Relaxed structures: Ta2Ni

Films of Ta2Ni with (101) faces were cut to different thicknesses. Each has the bulk's composition, and bare surfaces. The in-plane lattice was held at the bulk's, and all atoms relaxed.

Ta2Ni (I4/mcm), relaxed in LDA (VASP):
{"group": "I4/mcm", "cell": {"a": 6.121, "c": 4.771}, "sites": [["Ni", "4a", 0, 0, 0.25], ["Ta", "8h", 0.1587, 0.3413, 0]]}

The (101) surface of Ta2Ni (I4/mcm), 3.8 Å film, relaxed in LDA (VASP):
6
Lattice="4.9423 0.0001 0 -1.1514 4.8063 0 0 0 15.5687" pbc="T T F"
Ta 0.76 2.085 6.689
Ni 3.231 1.412 6.82
Ta 3.329 3.962 7.393
Ta 0.798 4.477 8.176
Ni 2.048 2.221 8.749
Ta 4.519 1.548 8.88

The (101) surface of Ta2Ni (I4/mcm), 5.6 Å film, relaxed in LDA (VASP):
9
Lattice="4.9423 0.0001 0 -1.1514 4.8063 0 0 0 17.4503" pbc="T T F"
Ta 0.811 1.872 6.691
Ni 3.288 1.412 6.807
Ta 3.359 3.957 7.284
Ta 0.8 4.49 8.364
Ni 2.071 2.28 8.725
Ta 4.516 1.559 9.086
Ta 3.402 3.923 10.167
Ni 0.944 3.262 10.643
Ta 1.968 0.96 10.759

The (101) surface of Ta2Ni (I4/mcm), 7.5 Å film, relaxed in LDA (VASP):
12
Lattice="4.9423 0.0001 0 -1.1514 4.8063 0 0 0 19.3318" pbc="T T F"
Ta 0.841 2.088 6.697
Ni 3.288 1.379 6.814
Ta 3.349 3.949 7.271
Ta 0.788 4.528 8.381
Ni 2.076 2.292 8.74
Ta 4.515 1.558 9.048
Ta 3.403 3.892 10.284
Ni 0.9 3.158 10.592
Ta 2.188 0.921 10.95
Ta 4.569 1.501 12.061
Ni -0.312 4.07 12.518
Ta 2.135 3.362 12.635

The (101) surface of Ta2Ni (I4/mcm), 9.4 Å film, relaxed in LDA (VASP):
15
Lattice="4.9423 0.0001 0 -1.1514 4.8063 0 0 0 21.2134" pbc="T T F"
Ta 0.815 2.057 6.693
Ni 3.27 1.376 6.815
Ta 3.339 3.946 7.285
Ta 0.766 4.499 8.382
Ni 2.068 2.264 8.734
Ta 4.523 1.539 9.053
Ta 3.372 3.864 10.262
Ni 0.895 3.158 10.607
Ta 2.157 0.925 10.951
Ta 4.569 1.502 12.16
Ni -0.247 4.09 12.479
Ta 2.23 3.344 12.832
Ta 2.244 0.911 13.928
Ni 4.704 0.246 14.399
Ta -0.156 2.823 14.52
